Crystal record: Hf2InSi2 (Immm)

Hf2InSi2 was modelled from Hf2AlSi2 (Immm) by replacing Al by In.

We optimised the atoms and lattice with plane-wave r2SCAN in VASP, keeping the symmetry. We then ran RPA@r2SCAN (VASP) on the result. For comparison we relaxed it with PBEsol (VASP) and the machine-learned potential PET-OMat-S.

Computing times, on virtual CPUs of a shared AMD EPYC server
Method | k-points | One run
r2SCAN (VASP) | 11×11×11 | not given
r2SCAN (GPAW) | 11×11×11 | 4.8 min on 8 CPUs
PBEsol (VASP) | 11×11×11 | not given
SCAN+rVV10 (VASP) | 11×11×11 | not given
SCAN (VASP) | 11×11×11 | not given
RPA@r2SCAN (VASP) | n/a | not given
PET-OMat-S | n/a | under 1 s on 1 CPU
One run is the wall time to compute the 5-atom cell from scratch, at fixed geometry with those k-points, plus any analysis of its bands, orbitals and charges, which differs between methods. The RPA's time for a cell covers about twenty starts of its program, on the primitive cell and several k-meshes, which count as one run.

The RPA's numerical error is about 5 meV per atom in a crystal with a clear gap and 15 in one without, or at times three times that, so it doesn't resolve smaller differences. The density of states is a broadened average over interpolated bands, and can be 20% or more from the value at the Fermi level itself.

The crystal is orthorhombic, Immm (No. 71), with a = 3.993 Å, b = 5.871 Å, c = 7.682 Å. Its sites are In 2b (1/2, 0, 0); Si 4g (0, 0.300, 0); Hf 4i (0, 0, 0.292).

Formation energy (eV/atom): r2SCAN gives −0.420, PBEsol gives −0.472, RPA@r2SCAN gives −0.333, PET-OMat-S gives −0.374
Volume per atom (Å³): r2SCAN gives 18.01, PBEsol gives 17.74, PET-OMat-S gives 18.52
Bulk modulus (GPa): PET-OMat-S gives 116
Density of states at E_F (states/eV per atom): r2SCAN gives 0.36, PBEsol gives 0.37

It has no band gap in r2SCAN, and the states at the Fermi level are mainly Hf d.

At 0 K, PET-OMat-S finds no imaginary vibration in a supercell of 40 atoms.